Trigonal In5AlN4P2 from first principles

The starting structure is that of InN (P6_3mc), with 1/3 of the N replaced by P and 1/6 of the In replaced by Al in one ordered arrangement.

Method
Our DFT code relaxed the cell in r2SCAN, with our DFT code's soft PAW datasets, plane waves to 500 eV, Gaussian smearing of 0.1 eV. A copy was also relaxed with PBEsol (our DFT code) and the machine-learned potential PET-OMAD-S.

Computing times, on virtual CPUs of a shared AMD EPYC server
Method | k-points | One run
r2SCAN (our DFT code) | 10×10×2 | 73 s on 1 CPU
r2SCAN (VASP) | 10×10×2 | not given
PBEsol (our DFT code) | 10×10×2 | 47 s on 1 CPU
r2SCAN+SOC (our DFT code) | 10×10×2 | 1.8 min on 2 CPUs
HSE06 (our DFT code) | 10×10×2 | 92 s on 6 CPUs
PET-OMAD-S | n/a | under 1 s on 1 CPU
One run is the wall time to compute the 12-atom cell from scratch, at fixed geometry with those k-points, plus any analysis of its bands, orbitals and charges, which differs between methods.

The formation energy's elemental references include orthorhombic P. The hardness isn't simulated, but is estimated as 0.151 times the shear modulus, by Teter's empirical rule. In tests on known covalent crystals, that was typically within 20% of the measured hardness, and at times 50% off. It leaves out the hardening of real samples by alloying, dopants and other defects. The density of states is a broadened average over interpolated bands, and can be 20% or more from the value at the Fermi level itself.

Structure
The crystal is trigonal (P3m1). Its primitive cell in POSCAR format:
In5AlN4P2
1.0
3.6571 0 0
-1.8285 3.1671 0
0 0 18.2898
N Al P In
4 1 2 5
Direct
0.6667 0.3333 0.2683
0.3333 0.6667 0.1157
0.6667 0.3333 0.6282
0.6667 0.3333 0.9893
0.3333 0.6667 0.0144
0.3333 0.6667 0.4434
0.3333 0.6667 0.8037
0.6667 0.3333 0.1494
0.6667 0.3333 0.5101
0.3333 0.6667 0.3034
0.6667 0.3333 0.8697
0.3333 0.6667 0.6643

Stability
At 0 K, PBEsol finds no imaginary vibration at the zone centre.

Properties
Formation energy (eV/atom): r2SCAN gives −0.160, PBEsol gives −0.060, PET-OMAD-S gives −0.077
Bulk modulus (GPa): PBEsol gives 104, PET-OMAD-S gives 102
Vickers hardness estimate (GPa): PBEsol gives 5.2, PET-OMAD-S gives 5.0
Density of states within 0.4 eV of E_F (states/eV per atom): r2SCAN gives 0.08, PBEsol gives 0.10